Relaxed structures: In2SbTe

One point defect at a time was put into In2SbTe: In vacancy (next to 4 Sb and 2 Te); Te vacancy. The perfect cell has 32 atoms. Its lattice was held, and the atoms relaxed.

A neutral In vacancy (next to 4 Sb and 2 Te) in In2SbTe (P4/mmm), 32-atom cell, relaxed in r2SCAN (VASP):
{"group": "I4/mmm", "cell": {"a": 12.343, "c": 12.221}, "sites": [["In", "2b", 0, 0, 0.5], ["In", "4c", 0, 0.5, 0], ["In", "8h", 0.2479, 0.2479, 0], ["In", "16n", 0, 0.2478, 0.2496], ["Sb", "8i", 0, 0.2673, 0], ["Sb", "8j", 0, 0.2436, 0.5], ["Te", "4d", 0, 0.5, 0.25], ["Te", "4e", 0, 0, 0.2398], ["Te", "8f", 0.25, 0.25, 0.25]]}

A neutral In vacancy (next to 4 Sb and 2 Te) in In2SbTe (P4/mmm), 32-atom cell, relaxed in PBEsol (Quantum ESPRESSO):
{"group": "I4/mmm", "cell": {"a": 12.197, "c": 12.101}, "sites": [["In", "2b", 0, 0, 0.5], ["In", "4c", 0, 0.5, 0], ["In", "8h", 0.2479, 0.2479, 0], ["In", "16n", 0, 0.2481, 0.2497], ["Sb", "8i", 0, 0.2646, 0], ["Sb", "8j", 0, 0.2451, 0.5], ["Te", "4d", 0, 0.5, 0.25], ["Te", "4e", 0, 0, 0.2385], ["Te", "8f", 0.25, 0.25, 0.25]]}

A neutral Te vacancy in In2SbTe (P4/mmm), 32-atom cell, relaxed in r2SCAN (VASP):
{"group": "I4/mmm", "cell": {"a": 12.343, "c": 12.221}, "sites": [["In", "4d", 0, 0.5, 0.25], ["In", "4e", 0, 0, 0.253], ["In", "8f", 0.25, 0.25, 0.25], ["In", "8i", 0, 0.2547, 0], ["In", "8j", 0, 0.2489, 0.5], ["Sb", "16n", 0, 0.2484, 0.2486], ["Te", "2b", 0, 0, 0.5], ["Te", "4c", 0, 0.5, 0], ["Te", "8h", 0.2499, 0.2499, 0]]}

A neutral Te vacancy in In2SbTe (P4/mmm), 32-atom cell, relaxed in PBEsol (Quantum ESPRESSO):
{"group": "I4/mmm", "cell": {"a": 12.197, "c": 12.101}, "sites": [["In", "4d", 0, 0.5, 0.25], ["In", "4e", 0, 0, 0.2515], ["In", "8f", 0.25, 0.25, 0.25], ["In", "8i", 0, 0.2524, 0], ["In", "8j", 0, 0.2492, 0.5], ["Sb", "16n", 0, 0.2483, 0.2487], ["Te", "2b", 0, 0, 0.5], ["Te", "4c", 0, 0.5, 0], ["Te", "8h", 0.2497, 0.2497, 0]]}
